Relaxed structures: Ba2HfSe4

Shear strain was applied to Ba2HfSe4 between [100] and [010]. The strain is the decrease of the right angle between them, in hundredths of a radian. Indices refer to the conventional cell of the ordered crystal (P21/m). Only the atoms relaxed in the strained cells.

Ba2HfSe4 (P21/m), +1.12% shear strain between [100] and [010], relaxed in HSE06 (VASP):
{"group": "P-1", "cell": {"a": 7.301, "b": 7.468, "c": 9.164, "alpha": 71.44, "beta": 89.79, "gamma": 89.36}, "sites": [["Ba", "2i", 0.2528, 0.7297, 0.5678], ["Ba", "2i", 0.2533, 0.788, 0.0488], ["Hf", "2i", 0.2496, 0.2314, 0.1997], ["Se", "2i", 0.0074, 0.9961, 0.7376], ["Se", "2i", 0.251, 0.4311, 0.3712], ["Se", "2i", 0.2527, 0.4095, 0.9207], ["Se", "2i", 0.4915, 0.9989, 0.7364]]}

Ba2HfSe4 (P21/m), +1.12% shear strain between [100] and [010], relaxed in PBEsol (VASP):
{"group": "P-1", "cell": {"a": 7.102, "b": 7.306, "c": 9.12, "alpha": 71.15, "beta": 89.79, "gamma": 89.36}, "sites": [["Ba", "2i", 0.2524, 0.7268, 0.5692], ["Ba", "2i", 0.2528, 0.7878, 0.0486], ["Hf", "2i", 0.2491, 0.2259, 0.2014], ["Se", "2i", 0.0131, 0.0076, 0.7338], ["Se", "2i", 0.2499, 0.4277, 0.3747], ["Se", "2i", 0.252, 0.404, 0.919], ["Se", "2i", 0.486, 0.0095, 0.7328]]}

Ba2HfSe4 (P21/m), +1.12% shear strain between [100] and [010], relaxed in r2SCAN (VASP):
{"group": "P-1", "cell": {"a": 7.294, "b": 7.451, "c": 9.193, "alpha": 71.35, "beta": 89.79, "gamma": 89.36}, "sites": [["Ba", "2i", 0.2525, 0.727, 0.5687], ["Ba", "2i", 0.253, 0.7882, 0.0485], ["Hf", "2i", 0.2495, 0.2287, 0.2008], ["Se", "2i", 0.0081, 0.9991, 0.7363], ["Se", "2i", 0.2505, 0.4294, 0.3718], ["Se", "2i", 0.2523, 0.406, 0.9213], ["Se", "2i", 0.4909, 0.0016, 0.7351]]}

Ba2HfSe4 (P21/m), +2.25% shear strain between [100] and [010], relaxed in HSE06 (VASP):
{"group": "P-1", "cell": {"a": 7.302, "b": 7.468, "c": 9.164, "alpha": 71.44, "beta": 89.58, "gamma": 88.71}, "sites": [["Ba", "2i", 0.2558, 0.7298, 0.5678], ["Ba", "2i", 0.2564, 0.7881, 0.0488], ["Hf", "2i", 0.2492, 0.2316, 0.1998], ["Se", "2i", 0.0068, 0.9946, 0.7381], ["Se", "2i", 0.2523, 0.4314, 0.3711], ["Se", "2i", 0.2551, 0.4095, 0.9208], ["Se", "2i", 0.4909, 0.0002, 0.7359]]}

Ba2HfSe4 (P21/m), +2.25% shear strain between [100] and [010], relaxed in PBEsol (VASP):
{"group": "P-1", "cell": {"a": 7.103, "b": 7.306, "c": 9.12, "alpha": 71.15, "beta": 89.58, "gamma": 88.71}, "sites": [["Ba", "2i", 0.2549, 0.7269, 0.5692], ["Ba", "2i", 0.2553, 0.7879, 0.0486], ["Hf", "2i", 0.2482, 0.2261, 0.2014], ["Se", "2i", 0.0126, 0.0065, 0.7342], ["Se", "2i", 0.25, 0.428, 0.3746], ["Se", "2i", 0.2537, 0.4042, 0.9191], ["Se", "2i", 0.4856, 0.0104, 0.7325]]}

Ba2HfSe4 (P21/m), +2.25% shear strain between [100] and [010], relaxed in r2SCAN (VASP):
{"group": "P-1", "cell": {"a": 7.294, "b": 7.451, "c": 9.193, "alpha": 71.35, "beta": 89.58, "gamma": 88.71}, "sites": [["Ba", "2i", 0.2551, 0.7271, 0.5686], ["Ba", "2i", 0.2558, 0.7883, 0.0486], ["Hf", "2i", 0.2489, 0.229, 0.2008], ["Se", "2i", 0.0076, 0.9976, 0.7368], ["Se", "2i", 0.2511, 0.4296, 0.3718], ["Se", "2i", 0.2545, 0.4062, 0.9213], ["Se", "2i", 0.4903, 0.0028, 0.7347]]}

Ba2HfSe4 (P21/m), +3.38% shear strain between [100] and [010], relaxed in HSE06 (VASP):
{"group": "P-1", "cell": {"a": 7.302, "b": 7.469, "c": 9.164, "alpha": 71.44, "beta": 89.37, "gamma": 88.06}, "sites": [["Ba", "2i", 0.2592, 0.7301, 0.5677], ["Ba", "2i", 0.2592, 0.7883, 0.0489], ["Hf", "2i", 0.2487, 0.232, 0.1997], ["Se", "2i", 0.0062, 0.993, 0.7385], ["Se", "2i", 0.2539, 0.4316, 0.3711], ["Se", "2i", 0.2573, 0.4098, 0.9208], ["Se", "2i", 0.4903, 0.0013, 0.7357]]}

Ba2HfSe4 (P21/m), +3.38% shear strain between [100] and [010], relaxed in PBEsol (VASP):
{"group": "P-1", "cell": {"a": 7.103, "b": 7.307, "c": 9.121, "alpha": 71.15, "beta": 89.37, "gamma": 88.06}, "sites": [["Ba", "2i", 0.2574, 0.7271, 0.5691], ["Ba", "2i", 0.2576, 0.788, 0.0486], ["Hf", "2i", 0.2474, 0.2265, 0.2014], ["Se", "2i", 0.012, 0.0052, 0.7345], ["Se", "2i", 0.2505, 0.4282, 0.3746], ["Se", "2i", 0.2552, 0.4046, 0.919], ["Se", "2i", 0.4851, 0.0112, 0.7323]]}

Ba2HfSe4 (P21/m), +3.38% shear strain between [100] and [010], relaxed in r2SCAN (VASP):
{"group": "P-1", "cell": {"a": 7.294, "b": 7.452, "c": 9.194, "alpha": 71.35, "beta": 89.37, "gamma": 88.06}, "sites": [["Ba", "2i", 0.2576, 0.7272, 0.5687], ["Ba", "2i", 0.2584, 0.7884, 0.0486], ["Hf", "2i", 0.2484, 0.2292, 0.2008], ["Se", "2i", 0.007, 0.9963, 0.7373], ["Se", "2i", 0.2514, 0.4298, 0.3717], ["Se", "2i", 0.2565, 0.4063, 0.9214], ["Se", "2i", 0.4898, 0.0039, 0.7342]]}
